Relaxed structures: TaRu2

Films of TaRu2 with (001) faces were cut to different thicknesses. Each has the bulk's composition, and bare surfaces. The in-plane lattice was held at the bulk's, and all atoms relaxed.

TaRu2 (I41/amd), relaxed in PBEsol:
{"group": "I4_1/amd", "origin": 2, "cell": {"a": 3.839, "c": 24.001}, "sites": [["Ru", "8e", 0, 0.25, 0.1256], ["Ru", "8e", 0, 0.25, 0.7931], ["Ta", "8e", 0, 0.25, 0.2979]]}

The (001) surface of TaRu2 (I41/amd), 6.0 Å film, relaxed in r2SCAN:
6
Lattice="3.8511 0 0 0 3.8511 0 0 0 16.9337" pbc="T T F"
Ru 0 0 6.503
Ta 1.926 1.926 6.659
Ru 1.926 0 8.467
Ru 0 1.926 8.467
Ta 1.926 1.926 10.275
Ru 0 0 10.431

The (001) surface of TaRu2 (I41/amd), 6.0 Å film, relaxed in PBEsol:
6
Lattice="3.8387 0 0 0 3.8387 0 0 0 16.9337" pbc="T T F"
Ru 0 0 6.527
Ta 1.919 1.919 6.658
Ru 1.919 0 8.467
Ru 0 1.919 8.467
Ta 1.919 1.919 10.276
Ru 0 0 10.407

The (001) surface of TaRu2 (I41/amd), 12.0 Å film, relaxed in r2SCAN:
12
Lattice="3.8511 0 0 0 3.8511 0 0 0 22.934" pbc="T T F"
Ru 0 0 6.436
Ta 1.926 1.926 6.653
Ru 1.926 0 8.446
Ru 0 1.926 8.431
Ta 1.926 1.926 10.314
Ru 0 0 10.399
Ru 0 1.926 12.535
Ta 1.926 0 12.62
Ru 0 0 14.503
Ru 1.926 1.926 14.488
Ta 1.926 0 16.281
Ru 0 1.926 16.498

The (001) surface of TaRu2 (I41/amd), 12.0 Å film, relaxed in PBEsol:
12
Lattice="3.8387 0 0 0 3.8387 0 0 0 22.934" pbc="T T F"
Ru 0 0 6.497
Ta 1.919 1.919 6.675
Ru 1.919 0 8.475
Ru 0 1.919 8.458
Ta 1.919 1.919 10.329
Ru 0 0 10.411
Ru 0 1.919 12.523
Ta 1.919 0 12.605
Ru 0 0 14.476
Ru 1.919 1.919 14.459
Ta 1.919 0 16.259
Ru 0 1.919 16.437

The (001) surface of TaRu2 (I41/amd), 18.0 Å film, relaxed in r2SCAN:
18
Lattice="3.8511 0 0 0 3.8511 0 0 0 28.9344" pbc="T T F"
Ru 0 0 6.419
Ta 1.926 1.926 6.63
Ru 1.926 0 8.425
Ru 0 1.926 8.406
Ta 1.926 1.926 10.293
Ru 0 0 10.371
Ru 0 1.926 12.476
Ta 1.926 0 12.612
Ru 0 0 14.481
Ru 1.926 1.926 14.453
Ta 1.926 0 16.323
Ru 0 1.926 16.458
Ta 0 0 18.641
Ru 1.926 1.926 18.563
Ru 1.926 0 20.509
Ru 0 1.926 20.528
Ta 0 0 22.304
Ru 1.926 1.926 22.515

The (001) surface of TaRu2 (I41/amd), 18.0 Å film, relaxed in PBEsol:
18
Lattice="3.8387 0 0 0 3.8387 0 0 0 28.9344" pbc="T T F"
Ru 0 0 6.502
Ta 1.919 1.919 6.675
Ru 1.919 0 8.476
Ru 0 1.919 8.457
Ta 1.919 1.919 10.332
Ru 0 0 10.408
Ru 0 1.919 12.493
Ta 1.919 0 12.621
Ru 0 0 14.481
Ru 1.919 1.919 14.453
Ta 1.919 0 16.313
Ru 0 1.919 16.441
Ru 1.919 1.919 18.526
Ta 0 0 18.602
Ru 1.919 0 20.458
Ru 0 1.919 20.477
Ta 0 0 22.259
Ru 1.919 1.919 22.433
